Relaxed structures: NbRu3

In NbRu3, one Nb atom in 8 was replaced by Cr, Ag or Pb. All runs used one cell of 32 atoms, in which the atoms and the lattice relaxed.

Cr substituting for Nb in NbRu3 (Pm-3m), 1 in 8, relaxed in r2SCAN:
{"group": "Pm-3m", "cell": {"a": 7.714}, "sites": [["Cr", "1a", 0, 0, 0], ["Nb", "1b", 0.5, 0.5, 0.5], ["Nb", "3c", 0, 0.5, 0.5], ["Nb", "3d", 0, 0, 0.5], ["Ru", "12i", 0, 0.2427, 0.2427], ["Ru", "12j", 0.2501, 0.2501, 0.5]]}

Cr substituting for Nb in NbRu3 (Pm-3m), 1 in 8, relaxed in PBEsol:
{"group": "Pm-3m", "cell": {"a": 7.675}, "sites": [["Cr", "1a", 0, 0, 0], ["Nb", "1b", 0.5, 0.5, 0.5], ["Nb", "3c", 0, 0.5, 0.5], ["Nb", "3d", 0, 0, 0.5], ["Ru", "12i", 0, 0.2431, 0.2431], ["Ru", "12j", 0.2501, 0.2501, 0.5]]}

Cr substituting for Nb in NbRu3 (Pm-3m), 1 in 8, relaxed in r2SCAN+rVV10:
{"group": "Pm-3m", "cell": {"a": 7.694}, "sites": [["Cr", "1a", 0, 0, 0], ["Nb", "1b", 0.5, 0.5, 0.5], ["Nb", "3c", 0, 0.5, 0.5], ["Nb", "3d", 0, 0, 0.5], ["Ru", "12i", 0, 0.2428, 0.2428], ["Ru", "12j", 0.25, 0.25, 0.5]]}

Cr substituting for Nb in NbRu3 (Pm-3m), 1 in 8, relaxed in HISS:
{"group": "Pm-3m", "cell": {"a": 7.643}, "sites": [["Cr", "1a", 0, 0, 0], ["Nb", "1b", 0.5, 0.5, 0.5], ["Nb", "3c", 0, 0.5, 0.5], ["Nb", "3d", 0, 0, 0.5], ["Ru", "12i", 0, 0.2413, 0.2413], ["Ru", "12j", 0.249, 0.249, 0.5]]}

Cr substituting for Nb in NbRu3 (Pm-3m), 1 in 8, relaxed in HSE06:
{"group": "Pm-3m", "cell": {"a": 7.666}, "sites": [["Cr", "1a", 0, 0, 0], ["Nb", "1b", 0.5, 0.5, 0.5], ["Nb", "3c", 0, 0.5, 0.5], ["Nb", "3d", 0, 0, 0.5], ["Ru", "12i", 0, 0.2422, 0.2422], ["Ru", "12j", 0.2499, 0.2499, 0.5]]}

Ag substituting for Nb in NbRu3 (Pm-3m), 1 in 8, relaxed in r2SCAN:
{"group": "Pm-3m", "cell": {"a": 7.74}, "sites": [["Ag", "1a", 0, 0, 0], ["Nb", "1b", 0.5, 0.5, 0.5], ["Nb", "3c", 0, 0.5, 0.5], ["Nb", "3d", 0, 0, 0.5], ["Ru", "12i", 0, 0.2489, 0.2489], ["Ru", "12j", 0.2503, 0.2503, 0.5]]}

Ag substituting for Nb in NbRu3 (Pm-3m), 1 in 8, relaxed in PBEsol:
{"group": "Pm-3m", "cell": {"a": 7.699}, "sites": [["Ag", "1a", 0, 0, 0], ["Nb", "1b", 0.5, 0.5, 0.5], ["Nb", "3c", 0, 0.5, 0.5], ["Nb", "3d", 0, 0, 0.5], ["Ru", "12i", 0, 0.2491, 0.2491], ["Ru", "12j", 0.2502, 0.2502, 0.5]]}

Ag substituting for Nb in NbRu3 (Pm-3m), 1 in 8, relaxed in r2SCAN+rVV10:
{"group": "Pm-3m", "cell": {"a": 7.719}, "sites": [["Ag", "1a", 0, 0, 0], ["Nb", "1b", 0.5, 0.5, 0.5], ["Nb", "3c", 0, 0.5, 0.5], ["Nb", "3d", 0, 0, 0.5], ["Ru", "12i", 0, 0.2488, 0.2488], ["Ru", "12j", 0.2503, 0.2503, 0.5]]}

Ag substituting for Nb in NbRu3 (Pm-3m), 1 in 8, relaxed in HISS:
{"group": "Pm-3m", "cell": {"a": 7.669}, "sites": [["Ag", "1a", 0, 0, 0], ["Nb", "1b", 0.5, 0.5, 0.5], ["Nb", "3c", 0, 0.5, 0.5], ["Nb", "3d", 0, 0, 0.5], ["Ru", "12i", 0, 0.2468, 0.2468], ["Ru", "12j", 0.25, 0.25, 0.5]]}

Ag substituting for Nb in NbRu3 (Pm-3m), 1 in 8, relaxed in HSE06:
{"group": "Pm-3m", "cell": {"a": 7.693}, "sites": [["Ag", "1a", 0, 0, 0], ["Nb", "1b", 0.5, 0.5, 0.5], ["Nb", "3c", 0, 0.5, 0.5], ["Nb", "3d", 0, 0, 0.5], ["Ru", "12i", 0, 0.2481, 0.2481], ["Ru", "12j", 0.2505, 0.2505, 0.5]]}

Pb substituting for Nb in NbRu3 (Pm-3m), 1 in 8, relaxed in r2SCAN:
{"group": "Pm-3m", "cell": {"a": 7.77}, "sites": [["Nb", "1b", 0.5, 0.5, 0.5], ["Nb", "3c", 0, 0.5, 0.5], ["Nb", "3d", 0, 0, 0.5], ["Pb", "1a", 0, 0, 0], ["Ru", "12i", 0, 0.2551, 0.2551], ["Ru", "12j", 0.2495, 0.2495, 0.5]]}

Pb substituting for Nb in NbRu3 (Pm-3m), 1 in 8, relaxed in PBEsol:
{"group": "Pm-3m", "cell": {"a": 7.73}, "sites": [["Nb", "1b", 0.5, 0.5, 0.5], ["Nb", "3c", 0, 0.5, 0.5], ["Nb", "3d", 0, 0, 0.5], ["Pb", "1a", 0, 0, 0], ["Ru", "12i", 0, 0.2552, 0.2552], ["Ru", "12j", 0.2492, 0.2492, 0.5]]}

Pb substituting for Nb in NbRu3 (Pm-3m), 1 in 8, relaxed in r2SCAN+rVV10:
{"group": "Pm-3m", "cell": {"a": 7.749}, "sites": [["Nb", "1b", 0.5, 0.5, 0.5], ["Nb", "3c", 0, 0.5, 0.5], ["Nb", "3d", 0, 0, 0.5], ["Pb", "1a", 0, 0, 0], ["Ru", "12i", 0, 0.2548, 0.2548], ["Ru", "12j", 0.2495, 0.2495, 0.5]]}

Pb substituting for Nb in NbRu3 (Pm-3m), 1 in 8, relaxed in HISS:
{"group": "Pm-3m", "cell": {"a": 7.694}, "sites": [["Nb", "1b", 0.5, 0.5, 0.5], ["Nb", "3c", 0, 0.5, 0.5], ["Nb", "3d", 0, 0, 0.5], ["Pb", "1a", 0, 0, 0], ["Ru", "12i", 0, 0.2542, 0.2542], ["Ru", "12j", 0.2497, 0.2497, 0.5]]}

Pb substituting for Nb in NbRu3 (Pm-3m), 1 in 8, relaxed in HSE06:
{"group": "Pm-3m", "cell": {"a": 7.721}, "sites": [["Nb", "1b", 0.5, 0.5, 0.5], ["Nb", "3c", 0, 0.5, 0.5], ["Nb", "3d", 0, 0, 0.5], ["Pb", "1a", 0, 0, 0], ["Ru", "12i", 0, 0.2548, 0.2548], ["Ru", "12j", 0.2496, 0.2496, 0.5]]}
